Relaxed structures: Zr2Ta2WC5

In Zr2Ta2WC5, one Zr atom in 6 (site 2 of 2) was replaced by Al, Ti or Hf. All runs used one cell of 30 atoms, in which the atoms and the lattice relaxed.

Zr2Ta2WC5 (Cm), relaxed in r2SCAN:
{"group": "Cm", "cell": {"a": 5.548, "b": 3.204, "c": 13.207, "beta": 98.06}, "sites": [["C", "2a", 0.1006, 0.5, 0.802], ["C", "2a", 0.1961, 0, 0.5882], ["C", "2a", 0.3012, 0.5, 0.4034], ["C", "2a", 0.4038, 0, 0.2112], ["C", "2a", 0.4984, 0.5, 0.9953], ["Ta", "2a", 0.1024, 0, 0.3078], ["Ta", "2a", 0.2998, 0, 0.8997], ["W", "2a", 0.4988, 0, 0.4956], ["Zr", "2a", 0.2006, 0.5, 0.1015], ["Zr", "2a", 0.3983, 0.5, 0.6953]]}

Zr2Ta2WC5 (Cm), relaxed in PBEsol:
{"group": "Cm", "cell": {"a": 5.512, "b": 3.183, "c": 13.126, "beta": 98.05}, "sites": [["C", "2a", 0.0015, 0, 0.0046], ["C", "2a", 0.0964, 0.5, 0.7893], ["C", "2a", 0.1987, 0, 0.5962], ["C", "2a", 0.3038, 0.5, 0.4117], ["C", "2a", 0.3994, 0, 0.198], ["Ta", "2a", 0.2002, 0.5, 0.1004], ["Ta", "2a", 0.3978, 0.5, 0.6929], ["W", "2a", 0.0011, 0.5, 0.5039], ["Zr", "2a", 0.1016, 0, 0.3046], ["Zr", "2a", 0.2994, 0, 0.8984]]}

Zr2Ta2WC5 (Cm), relaxed in HSE06:
{"group": "Cm", "cell": {"a": 5.526, "b": 3.191, "c": 13.149, "beta": 98.07}, "sites": [["C", "2a", 0.1004, 0.5, 0.8015], ["C", "2a", 0.1962, 0, 0.5885], ["C", "2a", 0.3013, 0.5, 0.4037], ["C", "2a", 0.4037, 0, 0.2108], ["C", "2a", 0.4986, 0.5, 0.9957], ["Ta", "2a", 0.1024, 0, 0.3083], ["Ta", "2a", 0.2997, 0, 0.8996], ["W", "2a", 0.4989, 0, 0.4953], ["Zr", "2a", 0.2007, 0.5, 0.1015], ["Zr", "2a", 0.3982, 0.5, 0.6951]]}

Zr2Ta2WC5 (Cm), relaxed in HSEsol:
{"group": "Cm", "cell": {"a": 5.497, "b": 3.175, "c": 13.086, "beta": 98.06}, "sites": [["C", "2a", 0.0014, 0, 0.0043], ["C", "2a", 0.0963, 0.5, 0.7892], ["C", "2a", 0.1987, 0, 0.5963], ["C", "2a", 0.3038, 0.5, 0.4115], ["C", "2a", 0.3996, 0, 0.1985], ["Ta", "2a", 0.2003, 0.5, 0.1004], ["Ta", "2a", 0.3976, 0.5, 0.6918], ["W", "2a", 0.0011, 0.5, 0.5046], ["Zr", "2a", 0.1018, 0, 0.3049], ["Zr", "2a", 0.2993, 0, 0.8985]]}

Al substituting for Zr (site 2 of 2) in Zr2Ta2WC5 (Cm), 1 in 6, relaxed in r2SCAN:
30
Lattice="4.7775 2.7584 0.0002 -4.7774 2.7583 -0.0003 -1.5919 0.9191 13.0275" pbc="T T T"
C 0 0.049 0.012
C -1.55 2.734 0.013
C 1.55 2.734 0.012
Ta -1.581 0.928 1.286
Ta -3.194 3.683 1.286
Ta -0.002 3.664 1.286
C -3.184 1.839 2.555
C -0.001 1.839 2.561
C -1.592 4.597 2.555
Zr -4.777 2.761 3.933
Zr 1.59 2.757 3.934
Zr -1.59 2.757 3.97
C -1.593 0.919 5.368
C -3.184 3.677 5.367
C 0 3.678 5.368
W 0.057 1.806 6.594
W 1.537 4.566 6.589
W -1.593 4.661 6.589
C -1.592 2.758 7.764
C 1.593 2.759 7.81
C 0 5.516 7.81
Ta -1.592 0.935 9.044
Ta -3.171 3.67 9.043
Ta -0.013 3.669 9.044
C -3.142 1.863 10.324
C -0.043 1.864 10.325
C -1.592 4.548 10.324
Zr -4.776 2.758 11.699
Al -1.591 2.757 11.705
Zr 1.593 2.757 11.699

Al substituting for Zr (site 2 of 2) in Zr2Ta2WC5 (Cm), 1 in 6, relaxed in PBEsol:
30
Lattice="4.7482 2.7414 0.0005 -4.7482 2.7413 -0.001 -1.5807 0.9126 12.955" pbc="T T T"
C 0 0.047 0.013
C -1.542 2.718 0.013
C 1.542 2.718 0.013
Ta -1.576 0.919 1.281
Ta -0.001 3.646 1.281
Ta -3.172 3.659 1.281
C -3.165 1.827 2.542
C 0 1.828 2.549
C -1.582 4.569 2.542
Zr -4.747 2.744 3.919
Zr -1.58 2.74 3.94
Zr 1.581 2.739 3.92
C -1.582 0.917 5.336
C -3.161 3.653 5.335
C -0.002 3.653 5.336
W 0.042 1.803 6.547
W 1.543 4.546 6.544
W -1.583 4.615 6.544
C -1.582 2.741 7.719
C 1.584 2.742 7.758
C 0.001 5.481 7.757
Ta -1.58 0.923 8.999
Ta -3.156 3.65 8.997
Ta -0.006 3.648 8.999
C -3.123 1.85 10.271
C -0.04 1.85 10.272
C -1.581 4.521 10.271
Zr -4.746 2.741 11.631
Al -1.58 2.74 11.64
Zr 1.584 2.74 11.632

Al substituting for Zr (site 2 of 2) in Zr2Ta2WC5 (Cm), 1 in 6, relaxed in HSE06:
30
Lattice="4.7593 2.7479 -0.0001 -4.7591 2.7477 0.0002 -1.5868 0.9161 12.9782" pbc="T T T"
C 0 0.046 0.011
C -1.547 2.725 0.011
C 1.546 2.725 0.011
Ta -1.576 0.925 1.282
Ta -3.181 3.669 1.282
Ta -0.002 3.65 1.282
C -3.172 1.832 2.553
C -0.001 1.832 2.56
C -1.586 4.579 2.553
Zr 1.584 2.746 3.917
Zr -4.759 2.751 3.917
Zr -1.584 2.747 3.959
C -1.587 0.916 5.345
C -3.173 3.664 5.343
C 0 3.664 5.345
W 0.068 1.793 6.569
W 1.523 4.545 6.567
W -1.588 4.652 6.567
C -1.586 2.747 7.724
C 1.586 2.749 7.78
C -0.001 5.495 7.781
Ta -1.587 0.93 9.006
Ta -3.162 3.658 9.007
Ta -0.012 3.657 9.006
C -3.134 1.855 10.286
C -0.041 1.855 10.285
C -1.587 4.534 10.286
Zr -4.759 2.748 11.658
Al -1.585 2.747 11.659
Zr 1.586 2.747 11.658

Al substituting for Zr (site 2 of 2) in Zr2Ta2WC5 (Cm), 1 in 6, relaxed in HSEsol:
30
Lattice="4.7353 2.7339 -0.0001 -4.7352 2.7339 0.0002 -1.5787 0.9115 12.916" pbc="T T T"
C 0 0.045 0.011
C -1.54 2.712 0.012
C 1.54 2.711 0.011
Ta -1.569 0.919 1.277
Ta -3.164 3.65 1.277
Ta -0.002 3.633 1.277
C -3.156 1.822 2.541
C -0.001 1.823 2.547
C -1.578 4.556 2.541
Zr -4.735 2.737 3.902
Zr -1.576 2.732 3.936
Zr 1.576 2.732 3.902
C -1.579 0.912 5.319
C -3.156 3.644 5.318
C -0.001 3.645 5.319
W 0.058 1.789 6.539
W 1.522 4.526 6.536
W -1.58 4.621 6.536
C -1.578 2.734 7.688
C 1.578 2.735 7.74
C -0.001 5.468 7.74
Ta -1.579 0.923 8.962
Ta -3.149 3.641 8.963
Ta -0.01 3.64 8.962
C -3.119 1.845 10.237
C -0.04 1.846 10.237
C -1.579 4.513 10.237
Zr -4.735 2.734 11.601
Al -1.577 2.733 11.602
Zr 1.579 2.733 11.601

Ti substituting for Zr (site 2 of 2) in Zr2Ta2WC5 (Cm), 1 in 6, relaxed in r2SCAN:
30
Lattice="4.7832 2.7621 -0.0002 -4.7827 2.7613 0.0004 -1.595 0.9208 13.0156" pbc="T T T"
C 0 0.04 0.017
C -1.56 2.742 0.017
C 1.56 2.742 0.017
Ta -1.592 0.922 1.276
Ta -3.189 3.682 1.276
Ta 0 3.68 1.276
C 0 1.841 2.55
C -3.188 1.841 2.558
C -1.593 4.602 2.558
Zr -4.782 2.761 3.952
Zr -1.594 2.762 3.959
Zr 1.595 2.762 3.951
C -3.19 3.683 5.36
C 0 3.683 5.36
C 3.188 3.682 5.36
W 0.009 1.836 6.57
W -1.596 4.614 6.573
W 1.584 4.599 6.573
C -4.783 2.762 7.786
C -1.594 2.761 7.786
C 1.594 2.762 7.786
Ta -1.594 0.932 9.043
Ta -3.178 3.676 9.043
Ta -0.009 3.676 9.043
C -3.158 1.86 10.309
C -0.032 1.86 10.308
C -1.595 4.567 10.309
Zr -4.784 2.762 11.687
Ti -1.596 2.763 11.724
Zr 1.594 2.762 11.687

Ti substituting for Zr (site 2 of 2) in Zr2Ta2WC5 (Cm), 1 in 6, relaxed in PBEsol:
30
Lattice="4.753 2.7446 0 -4.7526 2.7439 0 -1.5842 0.9147 12.9332" pbc="T T T"
C 0 0.04 0.014
C -1.55 2.724 0.014
C 1.55 2.725 0.014
Ta -1.583 0.915 1.268
Ta -3.168 3.659 1.268
Ta 0 3.658 1.268
C -3.168 1.829 2.541
C 0 1.829 2.534
C -1.583 4.573 2.541
Zr -4.752 2.744 3.927
Zr -1.584 2.744 3.931
Zr 1.585 2.744 3.927
C -1.585 0.915 5.325
C -3.169 3.659 5.325
C 0 3.66 5.325
W 0.005 1.827 6.523
W -1.585 4.581 6.525
W 1.578 4.571 6.525
C -4.753 2.744 7.732
C -1.584 2.744 7.735
C 1.584 2.744 7.732
Ta -1.583 0.92 8.994
Ta -3.162 3.655 8.994
Ta -0.004 3.656 8.994
C -3.136 1.848 10.252
C -0.033 1.848 10.252
C -1.584 4.536 10.252
Zr -4.753 2.744 11.613
Ti -1.585 2.745 11.64
Zr 1.584 2.744 11.613

Ti substituting for Zr (site 2 of 2) in Zr2Ta2WC5 (Cm), 1 in 6, relaxed in HSE06:
30
Lattice="4.7636 2.7511 -0.0004 -4.7629 2.7498 0.0007 -1.5891 0.9174 12.9576" pbc="T T T"
C 0 0.043 0.009
C -1.55 2.729 0.01
C 1.551 2.729 0.009
Ta -1.587 0.918 1.272
Ta -3.174 3.666 1.272
Ta 0 3.666 1.272
C 0 1.834 2.546
C -3.174 1.833 2.552
C -1.586 4.583 2.552
Zr -4.763 2.75 3.937
Zr -1.587 2.75 3.945
Zr 1.588 2.75 3.936
C -3.176 3.668 5.333
C 0.001 3.668 5.333
C 3.175 3.667 5.333
W 0.009 1.828 6.545
W -1.59 4.597 6.548
W 1.575 4.58 6.548
C -4.764 2.751 7.75
C -1.588 2.75 7.747
C 1.587 2.751 7.749
Ta -1.587 0.926 8.995
Ta -3.166 3.662 8.995
Ta -0.008 3.662 8.995
C -3.142 1.854 10.269
C -0.035 1.854 10.268
C -1.589 4.545 10.269
Zr -4.765 2.751 11.635
Zr 1.586 2.752 11.634
Ti -1.591 2.752 11.673

Ti substituting for Zr (site 2 of 2) in Zr2Ta2WC5 (Cm), 1 in 6, relaxed in HSEsol:
30
Lattice="4.7393 2.7372 -0.0003 -4.7385 2.7358 0.0005 -1.5805 0.9125 12.8932" pbc="T T T"
C 0 0.044 0.008
C -1.541 2.714 0.008
C 1.542 2.715 0.008
Ta -1.579 0.913 1.266
Ta -3.157 3.647 1.266
Ta 0 3.648 1.266
C -3.158 1.824 2.539
C 0 1.825 2.532
C -1.578 4.56 2.539
Zr -4.738 2.736 3.917
Zr -1.579 2.736 3.924
Zr 1.58 2.736 3.917
C -3.16 3.649 5.307
C 0.001 3.65 5.307
C 3.159 3.648 5.307
W 0.008 1.82 6.513
W -1.581 4.572 6.516
W 1.569 4.557 6.515
C -4.74 2.737 7.711
C -1.579 2.736 7.708
C 1.579 2.737 7.71
Ta -1.579 0.92 8.952
Ta -3.151 3.644 8.952
Ta -0.006 3.644 8.952
C -3.125 1.845 10.22
C -0.036 1.845 10.219
C -1.58 4.521 10.22
Zr -4.74 2.737 11.577
Ti -1.582 2.738 11.612
Zr 1.578 2.737 11.576

Hf substituting for Zr (site 2 of 2) in Zr2Ta2WC5 (Cm), 1 in 6, relaxed in r2SCAN:
30
Lattice="4.8021 2.7732 -0.0002 -4.8014 2.7721 0.0004 -1.6012 0.9245 13.0573" pbc="T T T"
C 0 0.013 0.047
C -1.589 2.766 0.047
C 1.59 2.767 0.047
Ta -1.6 0.924 1.306
Ta -3.201 3.696 1.306
Ta 0.001 3.696 1.306
C -3.201 1.848 2.581
C 0 1.848 2.582
C -1.6 4.621 2.581
Zr -4.801 2.773 3.976
Zr -1.599 2.772 3.975
Zr 1.601 2.772 3.976
C -1.601 0.925 5.378
C -3.201 3.696 5.377
C -0.001 3.697 5.378
W -0.001 1.849 6.594
W -1.601 4.622 6.593
W 1.599 4.622 6.593
C -4.802 2.772 7.794
C -1.601 2.773 7.793
C 1.6 2.773 7.794
Ta -3.202 3.697 9.04
Ta 0.003 3.697 9.04
Ta 3.202 3.695 9.04
C -3.191 1.855 10.314
C -0.011 1.855 10.313
C -1.601 4.609 10.314
Zr -4.803 2.773 11.731
Hf -1.602 2.773 11.729
Zr 1.599 2.773 11.731

Hf substituting for Zr (site 2 of 2) in Zr2Ta2WC5 (Cm), 1 in 6, relaxed in PBEsol:
30
Lattice="4.7711 2.7552 -0.0001 -4.7706 2.7543 0.0002 -1.5906 0.9183 12.9809" pbc="T T T"
C 0 0.011 0.048
C -1.58 2.749 0.048
C 1.581 2.749 0.048
Ta -1.591 0.918 1.299
Ta -3.179 3.672 1.299
Ta 0 3.673 1.299
C -3.18 1.836 2.566
C 0 1.836 2.567
C -1.59 4.591 2.566
Zr -4.77 2.755 3.951
Zr -1.589 2.754 3.952
Zr 1.59 2.754 3.951
C -1.591 0.919 5.344
C -3.18 3.673 5.344
C 0 3.673 5.344
W 0.003 1.835 6.545
W -1.592 4.595 6.545
W 1.587 4.591 6.545
C -4.771 2.754 7.745
C -1.59 2.755 7.743
C 1.59 2.755 7.745
Ta -3.181 3.673 8.998
Ta 0.002 3.673 8.997
Ta 3.181 3.672 8.997
C -3.171 1.842 10.258
C -0.01 1.842 10.258
C -1.59 4.58 10.258
Zr -4.771 2.755 11.661
Hf -1.591 2.755 11.661
Zr 1.59 2.755 11.661

Hf substituting for Zr (site 2 of 2) in Zr2Ta2WC5 (Cm), 1 in 6, relaxed in HSE06:
30
Lattice="4.7842 2.7631 -0.0004 -4.7833 2.7616 0.0007 -1.596 0.9214 13.0053" pbc="T T T"
C 0 0.009 0.046
C -1.586 2.758 0.046
C 1.587 2.758 0.046
Ta -1.594 0.921 1.304
Ta -3.187 3.682 1.304
Ta 0.001 3.683 1.304
C -3.188 1.841 2.579
C 0 1.842 2.58
C -1.594 4.603 2.579
Zr -4.783 2.762 3.961
Zr -1.593 2.762 3.966
Zr 1.595 2.762 3.961
C -1.595 0.921 5.352
C -3.189 3.683 5.352
C 0 3.684 5.352
W 0.004 1.839 6.568
W -1.598 4.612 6.568
W 1.586 4.603 6.568
C -4.785 2.762 7.762
C -1.595 2.763 7.756
C 1.594 2.764 7.761
Ta -1.594 0.92 8.997
Ta -3.188 3.682 8.997
Ta 0.001 3.682 8.997
C -3.183 1.846 10.273
C -0.009 1.847 10.273
C -1.595 4.596 10.273
Zr -4.786 2.763 11.685
Hf -1.597 2.764 11.684
Zr 1.592 2.764 11.685

Hf substituting for Zr (site 2 of 2) in Zr2Ta2WC5 (Cm), 1 in 6, relaxed in HSEsol:
30
Lattice="4.7594 2.7489 -0.0003 -4.7585 2.7473 0.0006 -1.5873 0.9164 12.9422" pbc="T T T"
C 0 0.009 0.045
C -1.578 2.743 0.045
C 1.579 2.744 0.045
Ta -1.586 0.916 1.297
Ta -3.171 3.663 1.297
Ta 0.001 3.664 1.297
C -3.172 1.831 2.565
C 0 1.832 2.566
C -1.585 4.58 2.565
Zr -4.758 2.747 3.941
Zr -1.585 2.747 3.946
Zr 1.587 2.748 3.94
C -1.587 0.916 5.326
C -3.172 3.664 5.326
C 0 3.664 5.326
W 0.006 1.829 6.535
W -1.589 4.589 6.536
W 1.577 4.578 6.535
C -4.76 2.748 7.724
C -1.586 2.748 7.717
C 1.586 2.749 7.724
Ta -1.585 0.916 8.956
Ta -3.171 3.663 8.956
Ta 0.001 3.663 8.956
C -3.166 1.837 10.224
C -0.009 1.838 10.224
C -1.587 4.571 10.224
Zr -4.76 2.749 11.628
Hf -1.588 2.749 11.628
Zr 1.585 2.749 11.627
